Relaxed structures: NpCo2

Biaxial strain was applied to NpCo2 in the (001) plane. Positive strain is tensile. The atoms and the rest of the lattice relaxed, so that the only stress is the imposed one.

NpCo2 (Fd-3m), spin-polarized, relaxed in PBEsol (VASP) (doubtful):
{"group": "Fd-3m", "origin": 2, "cell": {"a": 6.731}, "sites": [["Co", "16c", 0, 0, 0], ["Np", "8b", 0.125, 0.125, 0.625]]}

NpCo2 (Fd-3m), +0.75% biaxial strain in the (001) plane, spin-polarized, relaxed in PBEsol (VASP) (doubtful):
{"group": "I4_1/amd", "origin": 2, "cell": {"a": 4.834, "c": 6.607}, "sites": [["Co", "8d", 0, 0, 0.5], ["Np", "4a", 0, 0.25, 0.875]]}

NpCo2 (Fd-3m), +0.75% biaxial strain in the (001) plane, spin-polarized, relaxed in LDA (our DFT code) (doubtful):
{"group": "I4_1/amd", "origin": 2, "cell": {"a": 4.78, "c": 6.651}, "sites": [["Co", "8d", 0, 0, 0.5], ["Np", "4a", 0, 0.25, 0.875]]}

NpCo2 (Fd-3m), +1.5% biaxial strain in the (001) plane, spin-polarized, relaxed in PBEsol (VASP) (doubtful):
{"group": "I4_1/amd", "origin": 2, "cell": {"a": 4.87, "c": 6.547}, "sites": [["Co", "8d", 0, 0, 0.5], ["Np", "4a", 0, 0.25, 0.875]]}

NpCo2 (Fd-3m), +1.5% biaxial strain in the (001) plane, spin-polarized, relaxed in LDA (our DFT code) (doubtful):
{"group": "I4_1/amd", "origin": 2, "cell": {"a": 4.816, "c": 6.591}, "sites": [["Co", "8d", 0, 0, 0.5], ["Np", "4a", 0, 0.25, 0.875]]}

NpCo2 (Fd-3m), +2.25% biaxial strain in the (001) plane, spin-polarized, relaxed in PBEsol (VASP) (doubtful):
{"group": "I4_1/amd", "origin": 2, "cell": {"a": 4.906, "c": 6.606}, "sites": [["Co", "8d", 0, 0, 0.5], ["Np", "4a", 0, 0.25, 0.875]]}

NpCo2 (Fd-3m), +2.25% biaxial strain in the (001) plane, spin-polarized, relaxed in LDA (our DFT code):
{"group": "I4_1/amd", "origin": 2, "cell": {"a": 4.851, "c": 6.531}, "sites": [["Co", "8d", 0, 0, 0.5], ["Np", "4a", 0, 0.25, 0.875]]}

NpCo2 (Fd-3m), +2.25% biaxial strain in the (001) plane, other dimensions held, spin-polarized, relaxed in PBEsol (VASP) (doubtful):
{"group": "I4_1/amd", "origin": 2, "cell": {"a": 4.906, "c": 6.785}, "sites": [["Co", "8d", 0, 0, 0.5], ["Np", "4a", 0, 0.25, 0.875]]}

NpCo2 (Fd-3m), +2.25% biaxial strain in the (001) plane, other dimensions held, spin-polarized, relaxed in LDA (our DFT code) (doubtful):
{"group": "I4_1/amd", "origin": 2, "cell": {"a": 4.851, "c": 6.71}, "sites": [["Co", "8d", 0, 0, 0.5], ["Np", "4a", 0, 0.25, 0.875]]}
